Relaxed structures: C

Biaxial strain was applied to pure C in the (0001) plane. Positive strain is tensile. The atoms and the rest of the lattice relaxed, so that the only stress is the imposed one.

C (R-3m), -0.75% biaxial strain in the (0001) plane, relaxed in rev-vdW-DF2 (VASP):
{"group": "R-3m", "cell": {"a": 2.447, "c": 9.959}, "sites": [["C", "6c", 0, 0, 0.1666]]}

C (R-3m), +0.75% biaxial strain in the (0001) plane, relaxed in rev-vdW-DF2 (VASP):
{"group": "R-3m", "cell": {"a": 2.484, "c": 9.989}, "sites": [["C", "6c", 0, 0, 0.3334]]}

C (R-3m), +1.5% biaxial strain in the (0001) plane, relaxed in rev-vdW-DF2 (VASP):
{"group": "R-3m", "cell": {"a": 2.503, "c": 10.003}, "sites": [["C", "6c", 0, 0, 0.3334]]}

C (R-3m), +1.5% biaxial strain in the (0001) plane, relaxed in LDA (GPAW) (doubtful: the pseudopotential, basis or grid may have caused an error):
{"group": "R-3m", "cell": {"a": 2.48, "c": 9.728}, "sites": [["C", "6c", 0, 0, 0.3334]]}

C (R-3m), +1.5% biaxial strain in the (0001) plane, relaxed in r2SCAN+rVV10 (VASP):
{"group": "R-3m", "cell": {"a": 2.494, "c": 10.061}, "sites": [["C", "6c", 0, 0, 0.1666]]}

C (R-3m), +1.5% biaxial strain in the (0001) plane, relaxed in vdW-DF-cx (SIESTA):
{"group": "R-3m", "cell": {"a": 2.532, "c": 9.613}, "sites": [["C", "6c", 0, 0, 0.3335]]}

C (R-3m), +1.5% biaxial strain in the (0001) plane, other dimensions held, relaxed in rev-vdW-DF2 (VASP):
{"group": "R-3m", "cell": {"a": 2.503, "c": 9.974}, "sites": [["C", "6c", 0, 0, 0.3334]]}
